Relaxed structures: MoW3S8

A uniaxial stress strained MoW3S8 along [100]. Positive strain is tensile. Indices refer to the conventional cell of the ordered crystal (Imm2). On the hexagonal axes of the simpler crystal in which W and Mo aren't told apart, [100] is of the type <11-20>. The atoms and the rest of the lattice relaxed, so that the only stress is the imposed one.

MoW3S8 (Imm2), -0.5% uniaxial strain along [100], relaxed in r2SCAN+D3(BJ) (VASP):
{"group": "Imm2", "cell": {"a": 3.153, "b": 24.764, "c": 5.496}, "sites": [["Mo", "2b", 0, 0.5, 0.3323], ["S", "4d", 0, 0.063, 0.6659], ["S", "4d", 0, 0.1869, 0.3337], ["S", "4d", 0, 0.3131, 0.3336], ["S", "4d", 0, 0.4371, 0.6668], ["W", "2a", 0, 0, 0.3345], ["W", "4d", 0, 0.25, 0.6666]]}

MoW3S8 (Imm2), -0.5% uniaxial strain along [100], relaxed in rev-vdW-DF2 (VASP):
{"group": "Imm2", "cell": {"a": 3.154, "b": 24.773, "c": 5.496}, "sites": [["Mo", "2b", 0, 0.5, 0.3322], ["S", "4d", 0, 0.0636, 0.666], ["S", "4d", 0, 0.1862, 0.3339], ["S", "4d", 0, 0.3138, 0.3338], ["S", "4d", 0, 0.4365, 0.6663], ["W", "2a", 0, 0, 0.3342], ["W", "4d", 0, 0.25, 0.6668]]}

MoW3S8 (Imm2), -1% uniaxial strain along [100], relaxed in r2SCAN+D3(BJ) (VASP):
{"group": "Imm2", "cell": {"a": 3.138, "b": 24.783, "c": 5.502}, "sites": [["Mo", "2b", 0, 0.5, 0.6679], ["S", "4d", 0, 0.063, 0.3346], ["S", "4d", 0, 0.1868, 0.6658], ["S", "4d", 0, 0.3132, 0.6659], ["S", "4d", 0, 0.4371, 0.3338], ["W", "2a", 0, 0, 0.6656], ["W", "4d", 0, 0.25, 0.3332]]}

MoW3S8 (Imm2), -1% uniaxial strain along [100], relaxed in rev-vdW-DF2 (VASP):
{"group": "Imm2", "cell": {"a": 3.138, "b": 24.793, "c": 5.502}, "sites": [["Mo", "2b", 0, 0.5, 0.6679], ["S", "4d", 0, 0.0636, 0.3344], ["S", "4d", 0, 0.1862, 0.6657], ["S", "4d", 0, 0.3138, 0.6658], ["S", "4d", 0, 0.4364, 0.3342], ["W", "2a", 0, 0, 0.6658], ["W", "4d", 0, 0.25, 0.3331]]}

MoW3S8 (Imm2), -1.5% uniaxial strain along [100], relaxed in r2SCAN+D3(BJ) (VASP):
{"group": "Imm2", "cell": {"a": 3.122, "b": 24.801, "c": 5.509}, "sites": [["Mo", "2b", 0, 0.5, 0.6681], ["S", "4d", 0, 0.0631, 0.335], ["S", "4d", 0, 0.1868, 0.6654], ["S", "4d", 0, 0.3132, 0.6654], ["S", "4d", 0, 0.437, 0.3343], ["W", "2a", 0, 0, 0.6657], ["W", "4d", 0, 0.25, 0.3331]]}

MoW3S8 (Imm2), -1.5% uniaxial strain along [100], relaxed in rev-vdW-DF2 (VASP):
{"group": "Imm2", "cell": {"a": 3.122, "b": 24.813, "c": 5.508}, "sites": [["Mo", "2b", 0, 0.5, 0.3321], ["S", "4d", 0, 0.0637, 0.6652], ["S", "4d", 0, 0.1861, 0.3347], ["S", "4d", 0, 0.3139, 0.3347], ["S", "4d", 0, 0.4364, 0.6654], ["W", "2a", 0, 0, 0.3341], ["W", "4d", 0, 0.25, 0.6669]]}

MoW3S8 (Imm2), -1.5% uniaxial strain along [100], other dimensions held, relaxed in r2SCAN+D3(BJ) (VASP):
{"group": "Imm2", "cell": {"a": 3.122, "b": 24.748, "c": 5.49}, "sites": [["Mo", "2b", 0, 0.5, 0.6679], ["S", "4d", 0, 0.0633, 0.3347], ["S", "4d", 0, 0.1866, 0.6656], ["S", "4d", 0, 0.3134, 0.6657], ["S", "4d", 0, 0.4368, 0.334], ["W", "2a", 0, 0, 0.6657], ["W", "4d", 0, 0.25, 0.3332]]}

MoW3S8 (Imm2), -1.5% uniaxial strain along [100], other dimensions held, relaxed in rev-vdW-DF2 (VASP):
{"group": "Imm2", "cell": {"a": 3.122, "b": 24.753, "c": 5.49}, "sites": [["Mo", "2b", 0, 0.5, 0.3322], ["S", "4d", 0, 0.0639, 0.6655], ["S", "4d", 0, 0.1859, 0.3345], ["S", "4d", 0, 0.3141, 0.3344], ["S", "4d", 0, 0.4362, 0.6656], ["W", "2a", 0, 0, 0.3342], ["W", "4d", 0, 0.25, 0.6669]]}
